Relaxed structures: La3Bi2Te

One point defect at a time was put into La3Bi2Te: Bi-on-Te antisite; Te interstitial; H interstitial. The perfect cell has 30 atoms. Its lattice was held, and the atoms relaxed.

La3Bi2Te (Immm), relaxed in PBEsol:
{"group": "Immm", "cell": {"a": 4.607, "b": 6.501, "c": 13.781}, "sites": [["Bi", "4j", 0, 0.5, 0.3333], ["La", "2a", 0, 0, 0], ["La", "4i", 0, 0, 0.333], ["Te", "2d", 0, 0.5, 0]]}

A neutral Bi-on-Te antisite in La3Bi2Te (Immm), 30-atom cell, relaxed in r2SCAN:
{"group": "C2/m", "cell": {"a": 15.507, "b": 14.008, "c": 11.45, "beta": 119.57}, "sites": [["Bi", "2d", 0, 0.5, 0.5], ["Bi", "4h", 0, 0.1655, 0.5], ["Bi", "8j", 0.1003, 0.3335, 0.9009], ["Bi", "8j", 0.1994, 0.1665, 0.2995], ["La", "2b", 0, 0.5, 0], ["La", "4g", 0, 0.1686, 0], ["La", "4i", 0.1003, 0, 0.4002], ["La", "4i", 0.1988, 0.5, 0.7984], ["La", "8j", 0.0994, 0.3324, 0.4007], ["La", "8j", 0.1999, 0.1689, 0.7998], ["Te", "4i", 0.0998, 0, 0.8995], ["Te", "4i", 0.2003, 0.5, 0.2995]]}

A neutral Bi-on-Te antisite in La3Bi2Te (Immm), 30-atom cell, relaxed in PBEsol:
{"group": "C2/m", "cell": {"a": 15.273, "b": 13.781, "c": 11.276, "beta": 119.6}, "sites": [["Bi", "2d", 0, 0.5, 0.5], ["Bi", "4h", 0, 0.1661, 0.5], ["Bi", "8j", 0.1002, 0.333, 0.9008], ["Bi", "8j", 0.1997, 0.1668, 0.2995], ["La", "2b", 0, 0.5, 0], ["La", "4g", 0, 0.167, 0], ["La", "4i", 0.1004, 0, 0.4003], ["La", "4i", 0.1995, 0.5, 0.7998], ["La", "8j", 0.0998, 0.3332, 0.4002], ["La", "8j", 0.1999, 0.1673, 0.7998], ["Te", "4i", 0.0996, 0, 0.8992], ["Te", "4i", 0.2001, 0.5, 0.2996]]}

A neutral Te interstitial in La3Bi2Te (Immm), 30-atom cell, relaxed in r2SCAN:
31
Lattice="7.0151 3.3022 -7.0042 7.0151 3.3022 7.0042 9.3535 -6.6044 0" pbc="T T T"
Bi 14.039 -3.32 -4.71
La 9.333 0.004 -4.633
Bi 9.348 3.304 -4.645
La 14.048 -0.063 -4.543
Bi 6.976 0.205 -2.581
La 11.731 -3.314 -2.4
La 16.353 -3.264 -2.374
Bi 11.701 -0.004 -2.319
Bi 16.389 0.006 -2.309
La 11.663 3.3 -2.333
Te 9.705 -3.517 0
Te 14.047 -3.262 0
Te 7.018 -1.659 0
La 14.036 0 0
La 18.711 -0.027 0
La 4.584 0.083 0
La 9.437 0.075 0
Te 18.39 3.096 0
Te 9.317 3.316 0
Te 14.008 3.273 0
La 14.063 6.563 0
Bi 11.701 -0.004 2.319
Bi 16.389 0.006 2.309
La 11.663 3.3 2.333
La 11.731 -3.314 2.4
La 16.353 -3.264 2.374
Bi 6.976 0.205 2.581
La 14.048 -0.063 4.543
La 9.333 0.004 4.633
Bi 9.348 3.304 4.645
Bi 14.039 -3.32 4.71

A neutral Te interstitial in La3Bi2Te (Immm), 30-atom cell, relaxed in PBEsol:
31
Lattice="6.9102 3.2507 -6.8906 6.9102 3.2507 6.8906 9.2136 -6.5014 0" pbc="T T T"
Bi 13.831 -3.287 -4.618
La 9.207 0.002 -4.584
La 13.854 -0.08 -4.498
Bi 9.186 3.25 -4.549
Bi 6.874 0.189 -2.54
La 11.544 -3.263 -2.345
La 16.097 -3.21 -2.3
Bi 11.542 -0.01 -2.302
Bi 16.149 0.011 -2.268
La 11.483 3.236 -2.272
Te 9.508 -3.449 0
Te 13.813 -3.207 0
Te 6.915 -1.567 0
La 13.828 -0.001 0
La 18.445 -0.028 0
La 4.468 0.094 0
La 9.337 0.098 0
Te 18.175 3.068 0
Te 13.81 3.216 0
Te 9.174 3.275 0
La 13.841 6.45 0
La 11.544 -3.263 2.345
La 16.097 -3.21 2.3
Bi 11.542 -0.01 2.302
Bi 16.149 0.011 2.268
La 11.483 3.236 2.272
Bi 6.874 0.189 2.54
La 13.854 -0.08 4.498
Bi 9.186 3.25 4.549
Bi 13.831 -3.287 4.618
La 9.207 0.002 4.584

A neutral H interstitial in La3Bi2Te (Immm), 30-atom cell, relaxed in r2SCAN:
31
Lattice="7.0151 3.3022 -7.0042 7.0151 3.3022 7.0042 9.3535 -6.6044 0" pbc="T T T"
La 14.035 0.135 -4.855
Bi 14.027 -3.251 -4.732
Bi 9.402 3.31 -4.702
La 9.348 0.005 -4.63
La 11.745 -3.29 -2.396
La 16.361 -3.248 -2.413
Bi 16.323 0.019 -2.376
Bi 6.996 0.119 -2.445
Bi 11.694 0.007 -2.339
La 11.658 3.31 -2.333
Te 9.547 -3.411 0
Te 14.064 -3.342 0
H 7.047 -1.758 0
La 9.209 -0.151 0
La 4.823 -0.131 0
La 18.653 -0.051 0
La 14.007 -0.012 0
Te 9.303 3.239 0
Te 18.557 3.189 0
Te 14.02 3.279 0
La 14.069 6.568 0
Bi 11.694 0.007 2.339
La 11.658 3.31 2.333
La 11.745 -3.29 2.396
La 16.361 -3.248 2.413
Bi 16.323 0.019 2.376
Bi 6.996 0.119 2.445
La 9.348 0.005 4.63
Bi 14.027 -3.251 4.732
Bi 9.402 3.31 4.702
La 14.035 0.135 4.855

A neutral H interstitial in La3Bi2Te (Immm), 30-atom cell, relaxed in PBEsol:
31
Lattice="6.9102 3.2507 -6.8906 6.9102 3.2507 6.8906 9.2136 -6.5014 0" pbc="T T T"
La 13.824 0.124 -4.771
Bi 13.816 -3.2 -4.647
La 9.211 0.007 -4.58
Bi 9.262 3.26 -4.624
La 16.116 -3.201 -2.352
Bi 6.895 0.112 -2.415
La 11.566 -3.24 -2.333
Bi 11.518 0.008 -2.305
Bi 16.081 0.019 -2.341
La 11.484 3.262 -2.275
Te 9.38 -3.354 0
Te 13.853 -3.299 0
H 6.93 -1.676 0
La 4.753 -0.131 0
La 9.08 -0.142 0
La 18.373 -0.059 0
La 13.801 -0.018 0
Te 18.301 3.136 0
Te 9.162 3.178 0
Te 13.814 3.223 0
La 13.856 6.462 0
La 11.566 -3.24 2.333
Bi 11.518 0.008 2.305
Bi 16.081 0.019 2.341
La 11.484 3.262 2.275
La 16.116 -3.201 2.352
Bi 6.895 0.112 2.415
Bi 13.816 -3.2 4.647
La 9.211 0.007 4.58
Bi 9.262 3.26 4.624
La 13.824 0.124 4.771
